Crystal record: V4AlZn5 (P1)

V4AlZn5 was modelled from V2Al3 (C2/m) by replacing 83.3% of the Al by Zn in an ordered pattern.

The geometry is from PBEsol (420 eV cutoff). Values from the hybrid HISS, the machine-learned potential PET-OMat-S and r2SCAN follow a separate relaxation.

Computing times, on virtual CPUs of a shared AMD EPYC server
Method | k-points | One run
PBEsol | 7×6×5 | 81 s on 1 CPU
r2SCAN | 7×6×5 | 83 s on 1 CPU
HISS | 7×6×5 | 1.9 min on 6 CPUs
PET-OMat-S | n/a | under 1 s on 1 CPU
One run is the wall time to compute the 10-atom cell from scratch, at fixed geometry with those k-points, plus any analysis of its bands, orbitals and charges, which differs between methods.

The cell's proportions changed by 25% as it relaxed. HISS tends to make a metal's bands too wide and its moments too large, so a GGA is often nearer to measurement. HISS is a doubly range-separated hybrid on PBE, with exact exchange only at middle range. The density of states is a broadened average over interpolated bands, and can be 20% or more from the value at the Fermi level itself.

Property | PBEsol | HISS | PET-OMat-S | r2SCAN
Formation energy (eV/atom) | −0.012 | n/a | 0.002 | −0.033
Volume per atom (Å³) | 13.53 | 13.79 | 14.20 | 13.72
Bulk modulus (GPa) | 137 | n/a | 115 | 137
Density of states within 0.4 eV of E_F (states/eV per atom) | 0.64 | 0.30 | n/a | 0.55
Shear modulus (GPa) | 52 | n/a | 24 | 37
Debye temperature from elasticity (K) | 388 | n/a | 270 | 330

It has no band gap in PBEsol, and the states at the Fermi level are mainly V d. It has none in HISS either.

At 0 K, PBEsol finds no imaginary vibration at the zone centre.

Triclinic, P1 (No. 1), with a = 4.697 Å, b = 5.309 Å, c = 6.072 Å, α = 104.0°, β = 112.0°, γ = 90.6°
Zn (0.983, 0.053, 0.053), (0.018, 0.948, 0.445), (0.609, 0.146, 0.644), (0.592, 0.255, 0.255), (0.408, 0.744, 0.250)
Al (0.394, 0.855, 0.854)
V (0.192, 0.358, 0.844), (0.190, 0.458, 0.460), (0.805, 0.540, 0.038), (0.809, 0.642, 0.657)